Sn2PtS5Se (P3m1)

The starting structure is that of SnS2 (P-3m1), with 1/6 of the S replaced by Se and 1/3 of the Sn replaced by Pt in one ordered arrangement.

Method
PBE+D3(BJ): plane-wave DFT (GPAW), gave the structure
HSE06@PBE: hybrid DFT (GPAW), at the PBE+D3(BJ) geometry

Computing times, on virtual CPUs of a shared server
Method | k-points | One run
PBE+D3(BJ) (GPAW) | 8×8×2 | 98 s on 2 CPUs
r2SCAN+rVV10 (VASP) | 8×8×2 | not given
HSE06@PBE (GPAW) | 5×5×1 | 1.7 min on 2 CPUs
One run is the wall time to compute the 9-atom cell from scratch, at fixed geometry with those k-points, plus any analysis of its bands, orbitals and charges, which differs between methods.

The HSE06@PBE k-mesh misses a band edge, which was reached by a step of 0.34 eV along the PBE+D3(BJ) bands. Spin-orbit coupling is left out of the properties listed below, though the crystal holds Pt. The formation energy's elemental references include the S8 molecule.

Structure
data_Sn2PtS5Se
_symmetry_space_group_name_H-M 'P3m1'
_symmetry_Int_Tables_number 156
_cell_length_a 3.66
_cell_length_b 3.66
_cell_length_c 16.424
_cell_angle_alpha 90
_cell_angle_beta 90
_cell_angle_gamma 120
loop_
_atom_site_label
_atom_site_fract_x
_atom_site_fract_y
_atom_site_fract_z
S1 0.3333 0.6667 0.1085
S2 0.6667 0.3333 0.2628
S3 0.3333 0.6667 0.4051
S4 0.6667 0.3333 0.5611
S5 0.3333 0.6667 0.7413
Se1 0.6667 0.3333 0.9181
Sn1 0 0 0.0181
Sn2 0 0 0.651
Pt1 0 0 0.334

Properties
Property | Method and value
Band gap (eV) | PBE+D3(BJ) gives 0.45, HSE06@PBE gives 1.13
Formation energy (eV/atom) | PBE+D3(BJ) gives −0.475
Volume per atom (Å³) | PBE+D3(BJ) gives 21.17

In PBE+D3(BJ) the gap is indirect; the valence edge is mainly S p; the conduction edge is mainly Sn s and S p.

Stability
At 0 K, the machine-learned potential PET-OMat-S+D3(BJ) finds no imaginary vibration in a supercell of 36 atoms.